Relaxed structures: HfZrS4

Biaxial strain was applied to HfZrS4 in the (100) plane. Positive strain is tensile. Indices refer to the conventional cell of the ordered crystal (P2/m). On the hexagonal axes of the simpler crystal in which Zr and Hf aren't told apart, (100) is of the type {0001}. The atoms and the rest of the lattice relaxed, so that the only stress is the imposed one.

HfZrS4 (P2/m), relaxed in PBE+D3(BJ):
{"group": "P2/m", "cell": {"a": 5.743, "b": 3.622, "c": 6.269, "beta": 90.02}, "sites": [["Hf", "1f", 0, 0.5, 0.5], ["S", "2m", 0.2535, 0, 0.6645], ["S", "2n", 0.2543, 0.5, 0.1689], ["Zr", "1a", 0, 0, 0]]}

HfZrS4 (P2/m), -2% biaxial strain in the (100) plane, relaxed in PBE+D3(BJ):
{"group": "P2/m", "cell": {"a": 5.783, "b": 3.55, "c": 6.144, "beta": 90.02}, "sites": [["Hf", "1f", 0, 0.5, 0.5], ["S", "2m", 0.2573, 0, 0.6646], ["S", "2n", 0.2583, 0.5, 0.1688], ["Zr", "1a", 0, 0, 0]]}

HfZrS4 (P2/m), -1% biaxial strain in the (100) plane, relaxed in PBE+D3(BJ):
{"group": "P2/m", "cell": {"a": 5.764, "b": 3.586, "c": 6.206, "beta": 90.02}, "sites": [["Hf", "1f", 0, 0.5, 0.5], ["S", "2m", 0.2554, 0, 0.6645], ["S", "2n", 0.2563, 0.5, 0.1689], ["Zr", "1a", 0, 0, 0]]}

HfZrS4 (P2/m), +1% biaxial strain in the (100) plane, relaxed in PBE+D3(BJ):
{"group": "P2/m", "cell": {"a": 5.72, "b": 3.658, "c": 6.332, "beta": 90.02}, "sites": [["Hf", "1f", 0, 0.5, 0.5], ["S", "2m", 0.2516, 0, 0.6645], ["S", "2n", 0.2524, 0.5, 0.1689], ["Zr", "1a", 0, 0, 0]]}

HfZrS4 (P2/m), +2% biaxial strain in the (100) plane, relaxed in PBE+D3(BJ):
{"group": "P2/m", "cell": {"a": 5.696, "b": 3.694, "c": 6.394, "beta": 90.02}, "sites": [["Hf", "1f", 0, 0.5, 0.5], ["S", "2m", 0.2497, 0, 0.6645], ["S", "2n", 0.2504, 0.5, 0.1689], ["Zr", "1a", 0, 0, 0]]}

HfZrS4 (P2/m), +2% biaxial strain in the (100) plane, other dimensions held, relaxed in PBE+D3(BJ):
{"group": "P2/m", "cell": {"a": 5.743, "b": 3.694, "c": 6.394, "beta": 90.02}, "sites": [["Hf", "1f", 0, 0.5, 0.5], ["S", "2m", 0.248, 0, 0.6645], ["S", "2n", 0.2486, 0.5, 0.1689], ["Zr", "1a", 0, 0, 0]]}
